Relaxed structures: Fe5Co3Ni2

In Fe5Co3Ni2, a fraction x of the Ni atoms was replaced by Pd. Every composition used one cell of 10 atoms with 2 of these sites, and the atoms and the lattice relaxed.

Fe5Co3Ni2 (C2/m), spin-polarized, relaxed in PBEsol (VASP):
{"group": "C2/m", "cell": {"a": 11.506, "b": 4.026, "c": 4.854, "beta": 102.74}, "sites": [["Co", "2d", 0, 0.5, 0.5], ["Co", "4i", 0.1019, 0, 0.8994], ["Fe", "2b", 0, 0.5, 0], ["Fe", "4i", 0.1017, 0, 0.4023], ["Fe", "4i", 0.2006, 0.5, 0.7688], ["Ni", "4i", 0.1953, 0.5, 0.2595]]}

Fe5Co3Pd2 (C2/m), spin-polarized, relaxed in PBEsol (VASP):
{"group": "C2/m", "cell": {"a": 13.185, "b": 3.77, "c": 5.056, "beta": 109.1}, "sites": [["Co", "2d", 0, 0.5, 0.5], ["Co", "4i", 0.1026, 0, 0.2929], ["Fe", "2b", 0, 0.5, 0], ["Fe", "4i", 0.0863, 0, 0.775], ["Fe", "4i", 0.1885, 0.5, 0.5829], ["Pd", "4i", 0.2019, 0.5, 0.1012]]}
